Relaxed structures: TiIr3

Hydrostatic pressure was applied to TiIr3. The atoms and the lattice relaxed at each pressure.

TiIr3 (Pm-3m), relaxed in r2SCAN (our DFT code):
{"group": "Pm-3m", "cell": {"a": 3.851}, "sites": [["Ir", "3c", 0, 0.5, 0.5], ["Ti", "1a", 0, 0, 0]]}

TiIr3 (Pm-3m), relaxed in WC (GPAW):
{"group": "Pm-3m", "cell": {"a": 3.841}, "sites": [["Ir", "3c", 0, 0.5, 0.5], ["Ti", "1a", 0, 0, 0]]}

TiIr3 (Pm-3m), relaxed in TPSS (VASP):
{"group": "Pm-3m", "cell": {"a": 3.857}, "sites": [["Ir", "3c", 0, 0.5, 0.5], ["Ti", "1a", 0, 0, 0]]}

TiIr3 (Pm-3m), relaxed in MS-B86bl (VASP):
{"group": "Pm-3m", "cell": {"a": 3.836}, "sites": [["Ir", "3c", 0, 0.5, 0.5], ["Ti", "1a", 0, 0, 0]]}

TiIr3 (Pm-3m), relaxed in HSE06 (our DFT code):
{"group": "Pm-3m", "cell": {"a": 3.835}, "sites": [["Ir", "3c", 0, 0.5, 0.5], ["Ti", "1a", 0, 0, 0]]}

TiIr3 (Pm-3m), relaxed in HISS (our DFT code):
{"group": "Pm-3m", "cell": {"a": 3.822}, "sites": [["Ir", "3c", 0, 0.5, 0.5], ["Ti", "1a", 0, 0, 0]]}

TiIr3 (Pm-3m), at 2 GPa, relaxed in r2SCAN (our DFT code):
{"group": "Pm-3m", "cell": {"a": 3.843}, "sites": [["Ir", "3c", 0, 0.5, 0.5], ["Ti", "1a", 0, 0, 0]]}

TiIr3 (Pm-3m), at 2 GPa, relaxed in PBEsol (Quantum ESPRESSO):
{"group": "Pm-3m", "cell": {"a": 3.825}, "sites": [["Ir", "3c", 0, 0.5, 0.5], ["Ti", "1a", 0, 0, 0]]}

TiIr3 (Pm-3m), at 2 GPa, relaxed in WC (GPAW):
{"group": "Pm-3m", "cell": {"a": 3.833}, "sites": [["Ir", "3c", 0, 0.5, 0.5], ["Ti", "1a", 0, 0, 0]]}

TiIr3 (Pm-3m), at 2 GPa, relaxed in TPSS (VASP):
{"group": "Pm-3m", "cell": {"a": 3.849}, "sites": [["Ir", "3c", 0, 0.5, 0.5], ["Ti", "1a", 0, 0, 0]]}

TiIr3 (Pm-3m), at 2 GPa, relaxed in MS-B86bl (VASP):
{"group": "Pm-3m", "cell": {"a": 3.829}, "sites": [["Ir", "3c", 0, 0.5, 0.5], ["Ti", "1a", 0, 0, 0]]}

TiIr3 (Pm-3m), at 2 GPa, relaxed in HSE06 (our DFT code):
{"group": "Pm-3m", "cell": {"a": 3.827}, "sites": [["Ir", "3c", 0, 0.5, 0.5], ["Ti", "1a", 0, 0, 0]]}

TiIr3 (Pm-3m), at 2 GPa, relaxed in HISS (our DFT code):
{"group": "Pm-3m", "cell": {"a": 3.815}, "sites": [["Ir", "3c", 0, 0.5, 0.5], ["Ti", "1a", 0, 0, 0]]}

TiIr3 (Pm-3m), at 4 GPa, relaxed in r2SCAN (our DFT code):
{"group": "Pm-3m", "cell": {"a": 3.835}, "sites": [["Ir", "3c", 0, 0.5, 0.5], ["Ti", "1a", 0, 0, 0]]}

TiIr3 (Pm-3m), at 4 GPa, relaxed in PBEsol (Quantum ESPRESSO):
{"group": "Pm-3m", "cell": {"a": 3.818}, "sites": [["Ir", "3c", 0, 0.5, 0.5], ["Ti", "1a", 0, 0, 0]]}

TiIr3 (Pm-3m), at 4 GPa, relaxed in WC (GPAW):
{"group": "Pm-3m", "cell": {"a": 3.826}, "sites": [["Ir", "3c", 0, 0.5, 0.5], ["Ti", "1a", 0, 0, 0]]}

TiIr3 (Pm-3m), at 4 GPa, relaxed in TPSS (VASP):
{"group": "Pm-3m", "cell": {"a": 3.841}, "sites": [["Ir", "3c", 0, 0.5, 0.5], ["Ti", "1a", 0, 0, 0]]}

TiIr3 (Pm-3m), at 4 GPa, relaxed in MS-B86bl (VASP):
{"group": "Pm-3m", "cell": {"a": 3.821}, "sites": [["Ir", "3c", 0, 0.5, 0.5], ["Ti", "1a", 0, 0, 0]]}

TiIr3 (Pm-3m), at 4 GPa, relaxed in HSE06 (our DFT code):
{"group": "Pm-3m", "cell": {"a": 3.82}, "sites": [["Ir", "3c", 0, 0.5, 0.5], ["Ti", "1a", 0, 0, 0]]}

TiIr3 (Pm-3m), at 4 GPa, relaxed in HISS (our DFT code):
{"group": "Pm-3m", "cell": {"a": 3.808}, "sites": [["Ir", "3c", 0, 0.5, 0.5], ["Ti", "1a", 0, 0, 0]]}

TiIr3 (Pm-3m), at 6 GPa, relaxed in r2SCAN (our DFT code):
{"group": "Pm-3m", "cell": {"a": 3.828}, "sites": [["Ir", "3c", 0, 0.5, 0.5], ["Ti", "1a", 0, 0, 0]]}

TiIr3 (Pm-3m), at 6 GPa, relaxed in PBEsol (Quantum ESPRESSO):
{"group": "Pm-3m", "cell": {"a": 3.811}, "sites": [["Ir", "3c", 0, 0.5, 0.5], ["Ti", "1a", 0, 0, 0]]}

TiIr3 (Pm-3m), at 6 GPa, relaxed in WC (GPAW):
{"group": "Pm-3m", "cell": {"a": 3.818}, "sites": [["Ir", "3c", 0, 0.5, 0.5], ["Ti", "1a", 0, 0, 0]]}

TiIr3 (Pm-3m), at 6 GPa, relaxed in TPSS (VASP):
{"group": "Pm-3m", "cell": {"a": 3.834}, "sites": [["Ir", "3c", 0, 0.5, 0.5], ["Ti", "1a", 0, 0, 0]]}

TiIr3 (Pm-3m), at 6 GPa, relaxed in MS-B86bl (VASP):
{"group": "Pm-3m", "cell": {"a": 3.814}, "sites": [["Ir", "3c", 0, 0.5, 0.5], ["Ti", "1a", 0, 0, 0]]}

TiIr3 (Pm-3m), at 6 GPa, relaxed in HSE06 (our DFT code):
{"group": "Pm-3m", "cell": {"a": 3.813}, "sites": [["Ir", "3c", 0, 0.5, 0.5], ["Ti", "1a", 0, 0, 0]]}

TiIr3 (Pm-3m), at 6 GPa, relaxed in HISS (our DFT code):
{"group": "Pm-3m", "cell": {"a": 3.801}, "sites": [["Ir", "3c", 0, 0.5, 0.5], ["Ti", "1a", 0, 0, 0]]}

TiIr3 (Pm-3m), at 8 GPa, relaxed in r2SCAN (our DFT code):
{"group": "Pm-3m", "cell": {"a": 3.821}, "sites": [["Ir", "3c", 0, 0.5, 0.5], ["Ti", "1a", 0, 0, 0]]}

TiIr3 (Pm-3m), at 8 GPa, relaxed in PBEsol (Quantum ESPRESSO):
{"group": "Pm-3m", "cell": {"a": 3.803}, "sites": [["Ir", "3c", 0, 0.5, 0.5], ["Ti", "1a", 0, 0, 0]]}

TiIr3 (Pm-3m), at 8 GPa, relaxed in WC (GPAW):
{"group": "Pm-3m", "cell": {"a": 3.811}, "sites": [["Ir", "3c", 0, 0.5, 0.5], ["Ti", "1a", 0, 0, 0]]}

TiIr3 (Pm-3m), at 8 GPa, relaxed in TPSS (VASP):
{"group": "Pm-3m", "cell": {"a": 3.826}, "sites": [["Ir", "3c", 0, 0.5, 0.5], ["Ti", "1a", 0, 0, 0]]}

TiIr3 (Pm-3m), at 8 GPa, relaxed in MS-B86bl (VASP):
{"group": "Pm-3m", "cell": {"a": 3.807}, "sites": [["Ir", "3c", 0, 0.5, 0.5], ["Ti", "1a", 0, 0, 0]]}

TiIr3 (Pm-3m), at 8 GPa, relaxed in HSE06 (our DFT code):
{"group": "Pm-3m", "cell": {"a": 3.806}, "sites": [["Ir", "3c", 0, 0.5, 0.5], ["Ti", "1a", 0, 0, 0]]}

TiIr3 (Pm-3m), at 8 GPa, relaxed in HISS (our DFT code):
{"group": "Pm-3m", "cell": {"a": 3.794}, "sites": [["Ir", "3c", 0, 0.5, 0.5], ["Ti", "1a", 0, 0, 0]]}
